HfAl3C3Si (R3m)

HfAl3C3Si was built from ZrTa3C3Si (R3m; itself made from TaC by substitution) by replacing Zr by Hf, then replacing Ta by Al.

The geometry is from r2SCAN (our DFT code, 500 eV cutoff) under symmetry constraints. Values from the hybrid HSE06 (our DFT code), PBEsol (our DFT code) and the machine-learned potential MACE-MPA-0 follow a separate relaxation.

Computing times, on virtual CPUs of a shared AMD EPYC server
Method | k-points | One run
r2SCAN (our DFT code) | 14×14×14 | 2.2 min on 1 CPU
r2SCAN (VASP) | 14×14×14 | not given
PBEsol (our DFT code) | 14×14×14 | 91 s on 1 CPU
mBEEF (VASP) | 14×14×14 | not given
r2SCAN+SOC (our DFT code) | 14×14×14 | 2.9 min on 2 CPUs
HSE06 (our DFT code) | 11×11×11 | 56 s on 12 CPUs
MACE-MPA-0 | n/a | under 1 s on 1 CPU
One run is the wall time to compute the 8-atom cell from scratch, at fixed geometry with those k-points, plus any analysis of its bands, orbitals and charges, which differs between methods.

A machine-learned potential finds that this structure, once disturbed, distorts and gains at least 65 meV per atom. The formation energy's elemental references include diamond-cubic C. HSE06 tends to make a metal's bands too wide and its moments too large, so a GGA is often nearer to measurement. The density of states is a broadened average over interpolated bands, and can be 20% or more from the value at the Fermi level itself.

Method | Formation energy (eV/atom) | Volume per atom (Å³) | Density of states at E_F (states/eV per atom)
r2SCAN | −0.118 | 12.23 | 0.44
HSE06 | −0.050 | 12.24 | 0.39
PBEsol | −0.063 | 12.10 | 0.46
MACE-MPA-0 | −0.094 | 12.38 | n/a

It has no band gap in r2SCAN, and the states at the Fermi level are mainly C p and Si p. It has none in HSE06 either.

At 0 K, MACE-MPA-0 finds it unstable, with imaginary vibration at the zone centre (down to 73i cm⁻¹).

The crystal is trigonal (R3m). Its primitive cell in extended XYZ format, in Å:
8
Lattice="-3.1601 0 0 1.58 -2.7367 0 1.58 0.9122 11.3148" pbc="T T T"
C 1.58 -0.912 9.64
C 0 -1.824 7.171
C 0 0 4.448
Si -1.58 -0.912 1.37
Hf 1.58 -0.912 5.913
Al 0 -1.824 10.495
Al 0 0 8.363
Al 0 -1.824 3.518